Trigonal CuCdZn2O4 from first principles

CuCdZn2O4 was derived from MgCdZn2O4 (P3m1; itself made from ZnO by substitution) by rearranging the Mg and Zn atoms into a pattern of space group P3m1, then replacing Mg by Cu.

We optimised the atoms and lattice with plane-wave PBE in VASP, keeping the symmetry. For comparison we relaxed it with the machine-learned potential PET-OMat-S.

Computing times, on virtual CPUs of a shared server
Method | k-points | One run
PBE (VASP) | 14×14×4 | 4.2 min on 6 CPUs
PET-OMat-S | n/a | under 1 s on 1 CPU
One run is the wall time to compute the 8-atom cell from scratch, at fixed geometry with those k-points, plus any analysis of its bands, orbitals and charges, which differs between methods.

The density of states is a broadened average over interpolated bands, and can be 20% or more from the value at the Fermi level itself. PBE often misses the gap of magnetic compounds like this one. The spins were started parallel, and another order may lie lower.

Property | Method and value
Formation energy (eV/atom) | PBE gives −1.017
Spin moment per atom (μB) | PBE gives 0.07
Volume per atom (Å³) | PBE gives 13.30, PET-OMat-S gives 13.29
Bulk modulus (GPa) | PET-OMat-S gives 114
Density of states at E_F (states/eV per atom) | PBE gives 0.45

It has no band gap in PBE, and the states at the Fermi level are mainly Cu d and O p.

At 0 K, PET-OMat-S finds no imaginary vibration in a supercell of 32 atoms.

data_CuCdZn2O4
_symmetry_space_group_name_H-M 'P3m1'
_symmetry_Int_Tables_number 156
_cell_length_a 3.344
_cell_length_b 3.344
_cell_length_c 10.988
_cell_angle_alpha 90
_cell_angle_beta 90
_cell_angle_gamma 120
loop_
_atom_site_label
_atom_site_fract_x
_atom_site_fract_y
_atom_site_fract_z
O1 0.3333 0.6667 0.4497
O2 0 0 0.2101
O3 0.3333 0.6667 0.915
O4 0 0 0.6809
Zn1 0.3333 0.6667 0.2666
Zn2 0.3333 0.6667 0.7348
Cu1 0 0 0.4978
Cd1 0 0 0.0056